Relaxed structures: CoGeO3

Films of CoGeO3 with (001) faces were cut to different thicknesses. Each has the bulk's composition, and bare surfaces. The in-plane lattice was held at the bulk's, and all atoms relaxed.

CoGeO3 (C2/c), spin-polarized, relaxed in HSE06:
{"group": "C2/c", "cell": {"a": 9.666, "b": 9.072, "c": 5.185, "beta": 101.64}, "sites": [["Co", "4e", 0, 0.0932, 0.75], ["Co", "4e", 0, 0.2673, 0.25], ["Ge", "8f", 0.1987, 0.4067, 0.7852], ["O", "8f", 0.1168, 0.2571, 0.6173], ["O", "8f", 0.1173, 0.0907, 0.1357], ["O", "8f", 0.1404, 0.4336, 0.0892]]}

The (001) surface of CoGeO3 (C2/c), 4.9 Å film, spin-polarized, relaxed in HSE06:
20
Lattice="6.6293 0.0462 0 -0.471 6.6127 0 0 0 16.9247" pbc="T T F"
O 3.63 4.142 5.92
O 1.782 1.849 6.002
O 4.611 1.292 6.055
Co 4.07 5.928 6.088
Co -0.009 1.493 6.447
Ge 3.307 2.502 6.425
O 5.921 6.105 6.785
O 6.22 3.21 7.665
Ge -0.159 4.94 7.973
O 3.425 2.565 8.244
O 1.34 5.383 8.681
Ge 4.925 3.007 8.952
O 5.174 4.783 9.26
O 5.474 1.889 10.14
Ge 1.458 5.445 10.5
Co 4.775 6.455 10.478
Co 0.696 2.019 10.837
O 0.626 0.042 10.869
O 2.983 6.099 10.923
O 1.135 3.805 11.005

The (001) surface of CoGeO3 (C2/c), 4.9 Å film, spin-polarized, relaxed in PBEsol:
20
Lattice="6.6204 -0.001 0 -0.5173 6.6002 0 0 0 16.9247" pbc="T T F"
O 3.496 4.143 6.082
O 4.486 1.223 6.222
O 1.613 1.831 6.186
Co 3.98 5.883 6.221
Co 6.462 1.408 6.538
Ge 3.171 2.475 6.594
O 5.865 6.026 6.689
O 6.109 3.126 7.636
Ge -0.184 4.916 7.912
O 3.317 2.543 8.413
O 1.386 5.351 8.512
Ge 4.887 2.978 9.013
O 5.214 4.767 9.289
O 5.458 1.868 10.236
Ge 1.532 5.419 10.33
Co 4.861 6.486 10.387
O 0.734 0.071 10.703
Co 0.723 2.011 10.704
O 3.09 6.063 10.739
O 1.206 3.751 10.843

The (001) surface of CoGeO3 (C2/c), 4.9 Å film, spin-polarized, relaxed in r2SCAN:
20
Lattice="6.6154 0.0275 0 -0.4886 6.5974 0 0 0 16.9247" pbc="T T F"
O 3.502 4.095 6.04
O 1.688 1.778 6.147
O 4.508 1.229 6.193
Co 3.941 5.861 6.204
Co 6.508 1.459 6.524
Ge 3.209 2.448 6.565
O 5.842 6.034 6.731
O 6.145 3.164 7.652
Ge -0.17 4.913 7.922
O 3.361 2.546 8.381
O 1.372 5.367 8.543
Ge 4.903 3 9.003
O 5.203 4.777 9.273
O 5.507 1.907 10.194
Ge 1.525 5.466 10.36
Co 4.841 6.482 10.401
O 0.714 0.087 10.732
Co 0.792 2.052 10.721
O 3.045 6.136 10.778
O 1.231 3.819 10.885

The (001) surface of CoGeO3 (C2/c), 7.4 Å film, spin-polarized, relaxed in PBEsol:
30
Lattice="6.6204 -0.001 0 -0.5173 6.6002 0 0 0 19.395" pbc="T T F"
O 1.863 1.366 6.53
O 3.845 3.667 6.648
O 5.781 5.812 6.609
Co 0.154 1.077 7.209
Ge 3.257 2.133 7.239
Co 3.802 5.474 7.286
O 4.522 0.845 7.583
Ge -0.069 4.651 7.629
O -0.002 2.951 7.88
O 1.655 5.302 8.025
O 2.826 2.664 8.98
O 4.891 4.902 8.968
O 0.543 0.588 9.166
Ge 1.356 6.098 9.608
Co 5.218 0.239 9.698
Co 0.752 2.569 9.698
Ge 4.223 3.447 9.787
O 5.414 2.205 10.229
O 3.273 0.277 10.427
O 0.685 4.644 10.415
O 3.406 3.683 11.37
O 1.192 1.847 11.515
Ge 2.892 1.913 11.766
O 5.36 6.192 11.812
Co 3.41 5.836 12.109
Co 5.931 1.855 12.186
Ge 0.122 5.032 12.156
O 1.605 5.739 12.747
O 4.11 1.235 12.786
O 6.087 3.581 12.865

The (001) surface of CoGeO3 (C2/c), 7.4 Å film, spin-polarized, relaxed in r2SCAN:
30
Lattice="6.6154 0.0275 0 -0.4886 6.5974 0 0 0 19.395" pbc="T T F"
O 1.949 1.303 6.478
O 5.857 5.763 6.546
O 3.866 3.595 6.56
Co 0.179 1.056 7.102
Co 3.858 5.449 7.077
Ge 3.294 2.093 7.194
O 4.535 0.808 7.593
Ge -0.031 4.634 7.629
O 0.074 2.953 7.833
O 1.635 5.278 8.087
O 2.89 2.675 8.918
O 4.924 4.901 8.928
O 0.587 0.613 9.172
Ge 1.38 6.116 9.646
Co 5.259 0.308 9.698
Co 0.792 2.604 9.698
Ge 4.248 3.464 9.749
O 5.438 2.271 10.223
O 3.248 0.305 10.467
O 0.699 4.701 10.477
O 3.393 3.653 11.308
O 1.196 1.916 11.562
Ge 2.88 1.942 11.766
O 5.325 6.223 11.802
Ge 0.087 5.058 12.201
Co 5.912 1.899 12.293
Co 3.389 5.882 12.318
O 4.036 1.302 12.849
O 1.54 5.746 12.835
O 6.02 3.683 12.917

The (001) surface of CoGeO3 (C2/c), 9.9 Å film, spin-polarized, relaxed in HSE06:
40
Lattice="6.6293 0.0462 0 -0.471 6.6127 0 0 0 21.8653" pbc="T T F"
O 2.045 0.98 6.438
O 3.876 3.35 6.45
O 5.948 5.46 6.415
Co 3.961 5.234 6.866
Co 0.236 0.726 7.003
Ge 3.353 1.845 7.111
O 4.602 0.561 7.466
Ge -0.13 4.287 7.584
O 0.059 2.607 7.75
O 1.465 4.832 8.21
O 2.98 2.407 8.849
O 5.009 4.64 8.773
O 0.574 0.366 9.139
Co 5.164 0.21 9.562
Co 0.902 2.298 9.592
Ge 1.346 5.852 9.632
Ge 4.282 3.272 9.671
O 5.492 2.166 10.234
O 2.81 6.476 10.283
O 0.611 4.697 10.774
O 3.458 3.894 11.091
O 1.259 2.115 11.582
O 5.206 6.471 11.631
Ge 2.723 2.739 12.233
Ge -0.213 5.319 12.194
Co 6.005 1.814 12.304
Co 3.167 6.293 12.273
O 3.966 1.612 12.726
O 1.089 6.184 13.016
O 5.689 3.998 13.093
O 2.604 3.759 13.655
O 4.01 5.984 14.116
Ge 4.199 4.304 14.282
O -0.062 1.417 14.4
Ge 1.187 0.133 14.755
Co 4.304 1.253 14.862
Co 0.107 3.358 14.999
O 2.495 0.998 15.427
O 0.192 5.241 15.416
O 4.75 3.178 15.45

The (001) surface of CoGeO3 (C2/c), 9.9 Å film, spin-polarized, relaxed in PBEsol:
40
Lattice="6.6204 -0.001 0 -0.5173 6.6002 0 0 0 21.8653" pbc="T T F"
O 1.771 1.21 6.634
O 3.791 3.522 6.648
O 5.676 5.665 6.569
Co 0.028 0.907 7.285
Ge 3.159 2.025 7.286
Co 3.714 5.334 7.277
O 4.444 0.724 7.565
Ge -0.266 4.446 7.593
O -0.115 2.766 7.946
O 1.453 5.037 7.985
O 4.884 4.759 8.921
O 2.8 2.554 9.044
O 0.573 0.504 9.211
Co 5.184 0.225 9.462
Ge 1.345 5.913 9.524
Co 0.756 2.446 9.744
Ge 4.198 3.336 9.835
O 2.824 6.468 10.233
O 5.395 2.153 10.33
O 0.599 4.599 10.538
O 3.403 3.943 11.328
O 5.228 6.388 11.535
O 1.179 2.073 11.632
Ge -0.196 5.206 12.03
Co 3.247 6.096 12.121
Ge 2.657 2.629 12.342
Co 5.956 1.716 12.404
O 3.947 1.438 12.654
O 1.203 5.988 12.822
O 5.739 3.782 12.944
O 2.549 3.505 13.881
O 4.118 5.775 13.919
O 0.076 1.218 14.3
Ge 4.269 4.095 14.272
Co 4.491 1.034 14.58
Co 0.289 3.208 14.588
Ge 0.844 6.517 14.58
O 2.749 0.731 15.231
O 0.212 5.02 15.217
O 4.947 2.876 15.296

The (001) surface of CoGeO3 (C2/c), 9.9 Å film, spin-polarized, relaxed in r2SCAN:
40
Lattice="6.6154 0.0275 0 -0.4886 6.5974 0 0 0 21.8653" pbc="T T F"
O 1.932 1.093 6.493
O 3.819 3.425 6.535
O 5.797 5.546 6.458
Co 3.811 5.294 6.988
Co 0.145 0.816 7.07
Ge 3.257 1.927 7.19
O 4.502 0.634 7.529
Ge -0.212 4.361 7.577
O -0.021 2.682 7.813
O 1.438 4.944 8.085
O 4.937 4.703 8.831
O 2.883 2.499 8.934
O 0.56 0.444 9.168
Co 5.152 0.24 9.559
Ge 1.329 5.887 9.57
Co 0.831 2.389 9.654
Ge 4.224 3.328 9.747
O 5.428 2.184 10.271
O 2.8 6.467 10.254
O 0.608 4.636 10.649
O 3.428 3.922 11.217
O 1.236 2.091 11.611
O 5.223 6.402 11.594
Ge -0.188 5.23 12.118
Co 3.205 6.169 12.211
Co 5.988 1.748 12.307
Ge 2.707 2.671 12.295
O 3.965 1.517 12.697
O 1.153 6.059 12.931
O 5.715 3.883 13.034
O 2.598 3.615 13.78
O 4.058 5.876 14.052
O 0.022 1.327 14.336
Ge 4.248 4.197 14.288
Ge 1.268 0.033 14.676
Co 4.38 1.145 14.796
Co 0.225 3.264 14.877
O 0.217 5.133 15.33
O 2.592 0.868 15.372
O 4.855 3.04 15.408
